Relaxed structures: In2Ga2AsSb3

In In2Ga2AsSb3, one Ga atom in 8 (next to 4 Sb) was replaced by Al, Ti or Cd. All runs used one cell of 32 atoms, in which the atoms and the lattice relaxed.

Al substituting for Ga (next to 4 Sb) in In2Ga2AsSb3 (P1), 1 in 8, relaxed in r2SCAN:
32
Lattice="7.3156 -6.6008 0.0106 5.9968 2.2007 7.5496 -8.6331 -2.1984 7.5258" pbc="T T T"
Sb 0.746 -2.201 1.328
Ga 3.351 -2.206 1.846
Sb 3.912 -4.404 3.229
In -0.64 -2.201 3.847
In 6.672 -4.4 3.858
As -0.079 -4.4 5.279
As 7.239 -2.201 5.288
As -0.075 -0.001 5.273
In 2.537 -4.399 5.677
In -4.782 -2.194 5.662
In 2.538 -0.003 5.679
Sb 3.442 -6.599 7.149
Sb -3.886 -4.393 7.143
Sb 10.746 -4.402 7.163
Sb 3.435 -2.201 7.157
Ga -1.239 -4.398 7.473
Ga 6.084 -2.2 7.485
Ga -1.227 0.001 7.468
Sb -0.583 -6.6 8.862
Sb 6.743 -4.401 8.876
Sb -0.572 -2.199 8.865
Al 2.034 -6.599 9.387
Ga 9.348 -4.4 9.392
Ga 2.033 -2.192 9.383
Sb 2.598 -4.387 10.771
Sb -4.716 -2.211 10.759
Sb 2.595 0.003 10.767
In 5.359 -4.396 11.397
In -1.955 -2.2 11.386
As -1.401 0.003 12.815
In 1.221 -4.394 13.218
Ga -2.557 0.001 15.011

Al substituting for Ga (next to 4 Sb) in In2Ga2AsSb3 (P1), 1 in 8, relaxed in PBEsol:
32
Lattice="7.293 -6.5649 0.0071 5.9769 2.1911 7.5188 -8.6093 -2.1857 7.498" pbc="T T T"
Sb 0.742 -2.189 1.325
Ga 3.338 -2.194 1.838
Sb 3.901 -4.379 3.22
In 6.652 -4.375 3.837
In -0.638 -2.189 3.827
As -0.075 0 5.249
As -0.08 -4.376 5.254
As 7.216 -2.188 5.262
In -4.773 -2.181 5.64
In 2.524 -4.373 5.652
In 2.526 -0.002 5.654
Sb 3.433 -6.563 7.119
Sb -3.875 -4.368 7.116
Sb 10.713 -4.377 7.133
Sb 3.425 -2.188 7.129
Ga -1.238 -4.372 7.441
Ga -1.224 0.003 7.438
Ga 6.063 -2.185 7.452
Sb -0.588 -6.563 8.827
Sb 6.72 -4.375 8.84
Sb -0.573 -2.186 8.831
Al 2.022 -6.56 9.348
Ga 2.022 -2.176 9.345
Ga 9.315 -4.372 9.353
Sb 2.589 -4.358 10.733
Sb -4.702 -2.199 10.723
Sb 2.587 0.006 10.729
In 5.341 -4.37 11.345
In -1.95 -2.185 11.337
As -1.4 0.005 12.762
In 1.21 -4.367 13.164
Ga -2.554 0.004 14.952

Ti substituting for Ga (next to 4 Sb) in In2Ga2AsSb3 (P1), 1 in 8, spin-polarized, relaxed in r2SCAN:
32
Lattice="7.3366 -6.6535 0.0003 6.002 2.2167 7.51 -8.6669 -2.2143 7.5074" pbc="T T T"
Sb 0.744 -2.226 1.317
Ga 3.351 -2.283 1.851
Sb 3.906 -4.471 3.235
In 6.672 -4.434 3.837
In -0.64 -2.222 3.833
As 7.263 -2.222 5.248
As -0.057 -0.002 5.224
As -0.09 -4.435 5.259
In 2.553 -0.019 5.64
In 2.523 -4.443 5.689
In -4.822 -2.193 5.67
Sb -3.928 -4.418 7.118
Sb 10.75 -4.447 7.099
Sb 3.438 -2.217 7.122
Sb 3.484 -6.651 7.151
Ga -1.278 -4.414 7.438
Ga 6.097 -2.219 7.441
Ga -1.194 0.003 7.418
Sb -0.664 -6.65 8.805
Sb 6.758 -4.435 8.816
Sb -0.572 -2.209 8.815
Ga 9.362 -4.437 9.342
Ti 1.991 -6.652 9.385
Ga 2.033 -2.153 9.354
Sb 2.599 -4.363 10.702
Sb -4.723 -2.286 10.696
Sb 2.588 0.033 10.738
In 5.373 -4.425 11.34
In -1.948 -2.222 11.34
As -1.436 0.008 12.759
In 1.217 -4.422 13.162
Ga -2.609 -0.018 14.947

Ti substituting for Ga (next to 4 Sb) in In2Ga2AsSb3 (P1), 1 in 8, spin-polarized, relaxed in PBEsol:
32
Lattice="7.3064 -6.6223 0.0011 5.9781 2.2062 7.4703 -8.6251 -2.198 7.4602" pbc="T T T"
Sb 0.742 -2.217 1.309
Ga 3.338 -2.274 1.85
Sb 3.893 -4.452 3.233
In 6.652 -4.41 3.81
In -0.636 -2.21 3.806
As -0.089 -4.412 5.22
As 7.239 -2.21 5.212
As -0.053 -0.001 5.185
In -4.807 -2.169 5.65
In 2.546 -0.015 5.598
In 2.508 -4.428 5.673
Sb 3.47 -6.618 7.146
Sb -3.908 -4.391 7.076
Sb 10.705 -4.425 7.06
Sb 3.431 -2.201 7.077
Ga -1.273 -4.387 7.392
Ga 6.077 -2.208 7.398
Ga -1.18 0.006 7.378
Sb -0.652 -6.616 8.74
Sb 6.736 -4.41 8.767
Sb -0.561 -2.197 8.761
Ti 1.967 -6.614 9.334
Ga 9.329 -4.415 9.297
Ga 2.033 -2.138 9.303
Sb 2.595 -4.356 10.627
Sb -4.69 -2.249 10.614
Sb 2.578 0.036 10.693
In 5.356 -4.403 11.27
In -1.929 -2.205 11.268
As -1.426 0.012 12.679
In 1.222 -4.393 13.081
Ga -2.596 -0.019 14.858

Cd substituting for Ga (next to 4 Sb) in In2Ga2AsSb3 (P1), 1 in 8, relaxed in r2SCAN:
32
Lattice="7.3494 -6.6115 0.007 6.0227 2.2065 7.5603 -8.6594 -2.1829 7.5214" pbc="T T T"
Sb 0.751 -2.196 1.322
Ga 3.361 -2.215 1.87
Sb 3.914 -4.423 3.223
In 6.686 -4.404 3.839
In -0.638 -2.2 3.843
As -0.038 0.005 5.246
As -0.062 -4.38 5.299
As 7.295 -2.223 5.301
In -4.814 -2.157 5.628
In 2.559 -4.398 5.678
In 2.569 -0.039 5.673
Sb 3.527 -6.607 7.081
Sb 10.775 -4.428 7.148
Sb -3.926 -4.342 7.15
Sb 3.468 -2.219 7.19
Ga -1.203 0.003 7.43
Ga -1.272 -4.388 7.48
Ga 6.131 -2.204 7.496
Sb -0.66 -6.59 8.834
Sb 6.773 -4.414 8.88
Sb -0.56 -2.187 8.863
Cd 2.051 -6.585 9.399
Ga 9.385 -4.399 9.387
Ga 2.05 -2.17 9.408
Sb 2.64 -4.299 10.828
Sb -4.683 -2.278 10.801
Sb 2.617 0.027 10.759
In 5.384 -4.359 11.416
In -1.939 -2.208 11.399
As -1.416 0.025 12.814
In 1.253 -4.356 13.24
Ga -2.588 0.031 15.016

Cd substituting for Ga (next to 4 Sb) in In2Ga2AsSb3 (P1), 1 in 8, relaxed in PBEsol:
32
Lattice="7.3308 -6.5954 0.0055 6.0064 2.2017 7.5192 -8.6368 -2.1751 7.4802" pbc="T T T"
Sb 0.746 -2.191 1.315
Ga 3.345 -2.213 1.864
Sb 3.911 -4.414 3.215
In 6.674 -4.391 3.821
In -0.629 -2.195 3.821
As -0.043 0.004 5.213
As -0.067 -4.371 5.266
As 7.277 -2.216 5.264
In -4.814 -2.151 5.599
In 2.553 -0.034 5.636
In 2.539 -4.386 5.655
Sb 3.516 -6.591 7.051
Sb 10.75 -4.416 7.103
Sb -3.914 -4.328 7.108
Sb 3.466 -2.209 7.143
Ga -1.268 -4.373 7.44
Ga -1.195 0.005 7.397
Ga 6.121 -2.197 7.455
Sb -0.662 -6.573 8.787
Sb 6.754 -4.401 8.831
Sb -0.559 -2.181 8.814
Ga 9.357 -4.387 9.337
Cd 2.027 -6.565 9.35
Ga 2.041 -2.159 9.356
Sb -4.66 -2.262 10.732
Sb 2.617 0.031 10.707
Sb 2.643 -4.291 10.757
In 5.382 -4.348 11.35
In -1.921 -2.198 11.335
As -1.418 0.027 12.739
In 1.246 -4.345 13.161
Ga -2.579 0.032 14.936
